Crystal record: PbGe2SeTe2 (Cm)

This crystal was modelled from SnGe2SeTe2 (Cm; itself made from GeTe by substitution) by replacing Sn by Pb.

Method
The geometry is from r2SCAN (VASP, 500 eV cutoff) under symmetry constraints. Single-point runs followed with the hybrid HSE06@PBE (GPAW). Values from PBEsol (GPAW) and the machine-learned potential PET-OMat-S follow a separate relaxation.

Computing times, on virtual CPUs of a shared Intel Xeon server
Method | k-points | One run
r2SCAN (VASP) | 9×9×9 | not given
r2SCAN (GPAW) | 9×9×9 | 13 min on 8 CPUs
PBEsol (GPAW) | 9×9×9 | 4.9 min on 8 CPUs
mBJ (VASP) | 9×9×9 | not given
HSE06@PBE (GPAW) | 5×5×5 | 6.5 min on 8 CPUs
PET-OMat-S | n/a | under 1 s on 1 CPU
One run is the wall time to compute the 6-atom cell from scratch, at fixed geometry with those k-points, plus any analysis of its bands, orbitals and charges, which differs between methods.

Spin-orbit coupling is left out of the properties listed below, though the crystal holds Pb and Te.

Structure
The crystal is monoclinic (Cm). Its primitive cell in JSON:
{"lattice_angstrom": [[4.2429, 0.0, 0.0], [0.0, 0.854, 4.3023], [-2.1215, -9.5334, 0.1936]], "species": ["Ge", "Ge", "Se", "Pb", "Te", "Te"], "fractional": [[0.992, 0.9795, 0.9841], [0.3275, 0.3182, 0.6549], [0.1893, 0.2158, 0.3785], [0.6667, 0.6703, 0.3333], [0.845, 0.9025, 0.69], [0.5006, 0.5608, 0.0012]]}

Properties
Band gap (eV): r2SCAN gives 0.59, HSE06@PBE gives 0.69, PBEsol gives 0.44
Formation energy (eV/atom): r2SCAN gives −0.229, PBEsol gives −0.224, PET-OMat-S gives −0.243
Volume per atom (Å³): r2SCAN gives 29.12, PBEsol gives 27.22, PET-OMat-S gives 29.70
Bulk modulus (GPa): PET-OMat-S gives 31
Harmonic-mean electron mass (m_e): r2SCAN gives 0.448
Harmonic-mean hole mass (m_e): r2SCAN gives 0.25

In r2SCAN the gap is indirect; the valence edge is mainly Te p and Ge s.

Stability
At 0 K, PET-OMat-S finds no imaginary vibration in a supercell of 24 atoms.